Relaxed structures: BaCu2O2

In BaCu2O2, a fraction x of the Cu atoms was replaced by Ag. Every composition used one cell of 10 atoms with 4 of these sites, and the atoms and the lattice relaxed.

BaCu2O2 (I41/amd), relaxed in PBEsol (GPAW) (doubtful: two programs disagree under PBEsol):
{"group": "I4_1/amd", "origin": 2, "cell": {"a": 5.677, "c": 10.07}, "sites": [["Ba", "4b", 0, 0.25, 0.375], ["Cu", "8c", 0, 0, 0], ["O", "8e", 0, 0.25, 0.1156]]}

BaCu2O2 (I41/amd), relaxed in AM05 (VASP):
{"group": "I4_1/amd", "origin": 2, "cell": {"a": 5.702, "c": 9.975}, "sites": [["Ba", "4b", 0, 0.25, 0.375], ["Cu", "8c", 0, 0, 0], ["O", "8e", 0, 0.25, 0.1145]]}

Ba2Cu3AgO4 (C2/m), relaxed in PBEsol (GPAW):
{"group": "C2/m", "cell": {"a": 11.594, "b": 5.645, "c": 5.787, "beta": 118.06}, "sites": [["Ag", "2c", 0, 0, 0.5], ["Ba", "4i", 0.1231, 0.5, 0.8761], ["Cu", "2a", 0, 0, 0], ["Cu", "4f", 0.25, 0.25, 0.5], ["O", "4i", 0.1263, 0, 0.8975], ["O", "4i", 0.1345, 0.5, 0.3905]]}

BaCuAgO2 (C2/c), relaxed in PBEsol (GPAW) (doubtful: two programs disagree under PBEsol):
{"group": "C2/c", "cell": {"a": 8.131, "b": 8.119, "c": 6.476, "beta": 126.59}, "sites": [["Ag", "4a", 0, 0, 0], ["Ba", "4e", 0, 0.3786, 0.25], ["Cu", "4c", 0.25, 0.25, 0], ["O", "8f", 0.241, 0.3601, 0.7475]]}

BaCuAgO2 (C2/c), relaxed in AM05 (VASP):
{"group": "C2/c", "cell": {"a": 8.179, "b": 8.165, "c": 6.444, "beta": 126.95}, "sites": [["Ag", "4a", 0, 0, 0], ["Ba", "4e", 0, 0.3782, 0.25], ["Cu", "4c", 0.25, 0.25, 0], ["O", "8f", 0.2418, 0.3591, 0.7484]]}

Ba2CuAg3O4 (C2/m), relaxed in PBEsol (GPAW):
{"group": "C2/m", "cell": {"a": 11.882, "b": 5.866, "c": 5.706, "beta": 117.19}, "sites": [["Ag", "2b", 0, 0.5, 0], ["Ag", "4e", 0.25, 0.25, 0], ["Ba", "4i", 0.1266, 0, 0.3801], ["Cu", "2d", 0, 0.5, 0.5], ["O", "4i", 0.1145, 0, 0.8704], ["O", "4i", 0.1259, 0.5, 0.3995]]}

BaAg2O2 (I41/amd), relaxed in r2SCAN (VASP):
{"group": "I4_1/amd", "origin": 2, "cell": {"a": 5.856, "c": 10.808}, "sites": [["Ag", "8c", 0, 0, 0], ["Ba", "4b", 0, 0.25, 0.375], ["O", "8e", 0, 0.25, 0.1363]]}

BaAg2O2 (I41/amd), relaxed in AM05 (VASP):
{"group": "I4_1/amd", "origin": 2, "cell": {"a": 5.855, "c": 10.648}, "sites": [["Ag", "8c", 0, 0, 0], ["Ba", "4b", 0, 0.25, 0.375], ["O", "8e", 0, 0.25, 0.1355]]}
